MgInCu (P4/nmm)

MgInCu was built from MgAgCu (P4/nmm) by replacing Ag by In.

How was it computed?
The geometry is from r2SCAN (our DFT code, 500 eV cutoff) under symmetry constraints. Values from PBEsol (our DFT code) follow a separate relaxation.

Computing times, on virtual CPUs of a shared AMD EPYC server
Method | k-points | One run
r2SCAN (our DFT code) | 12×12×4 | 58 s on 1 CPU
PBEsol (our DFT code) | 12×12×4 | 37 s on 1 CPU
SCAN+rVV10 (VASP) | 12×12×4 | not given
r2SCAN+SOC (our DFT code) | 12×12×4 | 56 s on 2 CPUs
HSE06 (our DFT code) | 10×10×3 | 36 s on 4 CPUs
HISS+SOC (our DFT code) | 10×10×3 | 71 s on 16 CPUs
One run is the wall time to compute the 6-atom cell from scratch, at fixed geometry with those k-points, plus any analysis of its bands, orbitals and charges, which differs between methods.

The cell's proportions changed by 25% as it relaxed. The plasma energy is the unscreened one, from the bands' slopes on the Fermi surface, which was sampled on a fine grid of its own, and not on the k-mesh. It is not the plasmon's energy, which is shifted by transitions between bands. Among metals that have been measured, Drude fits to optical data mostly come within 10% of such values for simple and noble metals. They are up to about 40% lower for transition metals and their compounds, and lower still for strongly correlated ones. The mean over directions is a root mean square. The product ρλ of resistivity and mean free path follows from the Fermi surface alone, which was sampled on a fine grid of its own, and not on the k-mesh. It assumes one mean free path λ for all electrons, and gives neither ρ nor λ by itself. The smaller it is, the less resistivity a thin film's or wire's surfaces add. As a guide to real films it is rough: among metals that have been measured, fits to resistivity against thickness match it for some, and are larger for most, at times tenfold. The mean over directions is a harmonic one.

Where are the atoms?
The crystal is tetragonal (P4/nmm). Its primitive cell in fractional coordinates:
a, b, c = 3.118, 3.118, 11.64 Å; α, β, γ = 90°, 90°, 90°
Mg 0.5 0 0.1862
Mg 0 0.5 0.8138
Cu 0.5 0 0.9509
Cu 0 0.5 0.0491
In 0.5 0 0.6134
In 0 0.5 0.3866

What is known of its stability?
At 0 K, PBEsol finds it unstable against strain.

What does the calculation predict?
Formation energy (eV/atom): r2SCAN gives −0.041, PBEsol gives −0.039
Volume per atom (Å³): r2SCAN gives 18.86, PBEsol gives 18.61
Drude plasma energy (mean over directions), in eV: r2SCAN gives 8.29, PBEsol gives 8.21
Resistivity times mean free path, ρλ (mean over directions), in 10⁻¹⁶ Ω m²: r2SCAN gives 8.82, PBEsol gives 8.58

It has no band gap in r2SCAN. It has none in HSE06 or HISS+SOC either.